Relaxed structures: NbNiAl2

Films of NbNiAl2 with (100) faces were cut to different thicknesses. Each has the bulk's composition, and bare surfaces. The in-plane lattice was held at the bulk's, and all atoms relaxed.

The (100) surface of NbNiAl2 (I-4m2), 3.8 Å film, relaxed in PBEsol:
8
Lattice="8.0966 0 0 0 3.7732 0 0 0 14.8866" pbc="T T F"
Al 5.847 0 6.074
Al 0.5 1.887 6.545
Nb 3.72 1.887 6.67
Ni 2.077 0 7.257
Ni 6.125 1.887 7.63
Nb 7.769 0 8.217
Al 4.549 0 8.342
Al 1.799 1.887 8.813

The (100) surface of NbNiAl2 (I-4m2), 5.7 Å film, relaxed in PBEsol:
12
Lattice="8.0966 0 0 0 3.7732 0 0 0 16.7732" pbc="T T F"
Al 0.314 1.887 6.406
Nb 3.891 1.887 6.536
Al 5.981 0 6.601
Ni 1.994 0 6.669
Al 3.969 0 8.387
Nb 8.082 0 8.387
Al 2.013 1.887 8.387
Ni 6.105 1.887 8.387
Ni 1.994 0 10.104
Al 5.981 0 10.173
Nb 3.891 1.887 10.237
Al 0.314 1.887 10.367

The (100) surface of NbNiAl2 (I-4m2), 7.5 Å film, relaxed in PBEsol:
16
Lattice="8.0966 0 0 0 3.7732 0 0 0 18.6598" pbc="T T F"
Al 0.795 1.887 6.287
Al 5.864 0 6.532
Nb 3.839 1.887 6.583
Ni 2.239 0 6.855
Nb 8.033 0 8.073
Ni 5.716 1.887 8.307
Al 3.902 0 8.606
Al 1.998 1.887 8.652
Al 6.047 0 10.007
Al 7.95 1.887 10.054
Ni 1.668 0 10.352
Nb 3.985 1.887 10.586
Ni 6.287 1.887 11.805
Nb 7.888 0 12.077
Al 1.815 1.887 12.128
Al 4.843 0 12.372
